Relaxed structures: In2GaAlO6

In In2GaAlO6, every O atom was replaced by S or Se. Each began in the structure of In2GaAlO6, and the atoms and the lattice relaxed within its symmetry.

In2GaAlO6 (P-6m2), relaxed in PBE+D4 (VASP):
{"group": "P-6m2", "cell": {"a": 3.305, "c": 12.042}, "sites": [["Al", "1a", 0, 0, 0], ["Ga", "1d", "1/3", "2/3", 0.5], ["In", "2i", "2/3", "1/3", 0.2456], ["O", "1e", "2/3", "1/3", 0], ["O", "1f", "2/3", "1/3", 0.5], ["O", "2g", 0, 0, 0.1558], ["O", "2h", "1/3", "2/3", 0.3352]]}

In2GaAlS6 (P-6m2), unstable to distortion according to a learned potential, relaxed in PBE+D4 (VASP):
{"group": "P-6m2", "cell": {"a": 3.95, "c": 15.34}, "sites": [["Al", "1a", 0, 0, 0], ["Ga", "1d", "1/3", "2/3", 0.5], ["In", "2i", "2/3", "1/3", 0.2481], ["S", "1e", "2/3", "1/3", 0], ["S", "1f", "2/3", "1/3", 0.5], ["S", "2g", 0, 0, 0.1587], ["S", "2h", "1/3", "2/3", 0.3367]]}

In2GaAlSe6 (P-6m2), unstable to distortion according to a learned potential, relaxed in PBE+D4 (VASP):
{"group": "P-6m2", "cell": {"a": 4.177, "c": 16.195}, "sites": [["Al", "1a", 0, 0, 0], ["Ga", "1d", "1/3", "2/3", 0.5], ["In", "2i", "2/3", "1/3", 0.2484], ["Se", "1e", "2/3", "1/3", 0], ["Se", "1f", "2/3", "1/3", 0.5], ["Se", "2g", 0, 0, 0.1591], ["Se", "2h", "1/3", "2/3", 0.3364]]}
